Na2LiInBr2Cl4 (P1)

This crystal was built from Na2LiInBr6 (R3) by replacing 66.7% of the Br by Cl in an ordered pattern.

Our DFT code relaxed the cell in r2SCAN, with our DFT code's soft PAW datasets, plane waves to 500 eV, Gaussian smearing of 0.02 eV. That geometry also served for the hybrid HSE06 (our DFT code). A copy was also relaxed with PBEsol (our DFT code).

Computing times, on virtual CPUs of a shared AMD EPYC server
Method | k-points | One run
r2SCAN (our DFT code) | 4×4×4 | 1.8 min on 1 CPU
PBEsol (our DFT code) | 4×4×4 | 49 s on 1 CPU
r2SCAN+D3(BJ)-ATM (our DFT code) | 4×4×4 | 46 s on 1 CPU
TASK (GPAW) | 4×4×4 | not given
RS-DDH (VASP) | 3×3×3 | not given
HSE06 (our DFT code) | 3×3×3 | 58 s on 1 CPU
One run is the wall time to compute the 10-atom cell from scratch, at fixed geometry with those k-points, plus any analysis of its bands, orbitals and charges, which differs between methods. One run of RS-DDH (VASP) leaves out the run for its permittivity.

The formation energy's elemental references include the Br2 molecule.

The crystal is triclinic (P1). Its primitive cell in extended XYZ format, in Å:
10
Lattice="3.2614 2.0807 6.7467 -3.4701 2.0576 6.8544 -0.1248 -3.7613 6.6947" pbc="T T T"
Li -0.288 0.426 16.723
Na -3.397 -1.581 13.523
Na -0.19 0.126 10.16
Cl 2.184 0.163 11.56
Cl -1.395 -1.918 11.596
Cl -2.573 0.321 8.814
Cl 0.948 -1.955 8.754
Br -1.398 2.117 11.93
Br 1.087 2.252 8.621
In -0.08 0.048 3.554

At 0 K, r2SCAN finds no imaginary vibration at the zone centre.

Band gap (eV): r2SCAN gives 3.94, HSE06 gives 4.64, PBEsol gives 3.37
Formation energy (eV/atom): r2SCAN gives −1.737, PBEsol gives −1.530
Volume per atom (Å³): r2SCAN gives 26.54, PBEsol gives 26.42
Mean static permittivity: r2SCAN gives 6.5, PBEsol gives 6.7
Bulk modulus (GPa): PBEsol gives 14
Harmonic-mean electron mass (m_e): r2SCAN gives 0.819, PBEsol gives 0.697

In r2SCAN the gap is nearly direct; the valence edge is mainly Br p. TASK in the program GPAW disagrees on the harmonic-mean electron mass, giving 1.993 m_e. The hybrid RS-DDH in the program VASP disagrees on the band gap, giving 6.22 eV.